Tetragonal LaY2BiSe4 from first principles

This crystal was built from LaSe (Fm-3m) by replacing 75% of the La by Y in an ordered pattern, then replacing 33.3% of the Y by Bi in an ordered pattern.

VASP relaxed the cell in LDA, with PBE PAW potentials (Se, Y_sv, La, Bi_d), a 450 eV cutoff, Gaussian smearing of 0.1 eV. A copy was also relaxed with the machine-learned potential PET-OMat-S, r2SCAN (VASP) and PBE (GPAW).

Computing times, on virtual CPUs of a shared server
Method | k-points | One run
LDA (VASP) | 7×7×7 | not given
PBE (GPAW) | 7×7×7 | 3.3 min on 2 CPUs
r2SCAN (VASP) | 7×7×7 | not given
PET-OMat-S | n/a | under 1 s on 1 CPU
One run is the wall time to compute the 8-atom cell from scratch, at fixed geometry with those k-points, plus any analysis of its bands, orbitals and charges, which differs between methods.

A machine-learned potential finds that this structure, once disturbed, distorts and gains at least 105 meV per atom. The density of states is a broadened average over interpolated bands, and can be 20% or more from the value at the Fermi level itself. LDA: This metal's shear constants change too much with the k-mesh or smearing to give.

The crystal is tetragonal (P4/mmm). Its primitive cell in extended XYZ format, in Å:
8
Lattice="0 5.8647 0 0 0 5.8636 5.8636 0 0" pbc="T T T"
Se 2.932 2.932 2.932
Se 0 2.932 0
Se 0 0 2.932
Se 2.932 0 0
La 0 0 0
Bi 2.932 0 2.932
Y 2.932 2.932 0
Y 0 2.932 2.932

Property | LDA | PET-OMat-S | r2SCAN | PBE
Formation energy (eV/atom) | −1.427 | −1.326 | n/a | −1.359
Volume per atom (Å³) | 25.21 | 26.48 | 26.73 | 26.87
Bulk modulus (GPa) | 78 | n/a | 70 | n/a
Density of states within 0.4 eV of E_F (states/eV per atom) | 0.51 | n/a | 0.47 | 0.53

It has no band gap in LDA, and the states at the Fermi level are mainly Y d and Bi p.

At 0 K, local-orbital PBE in the program CP2K finds it unstable, with imaginary vibration at the zone centre (down to 34i cm⁻¹).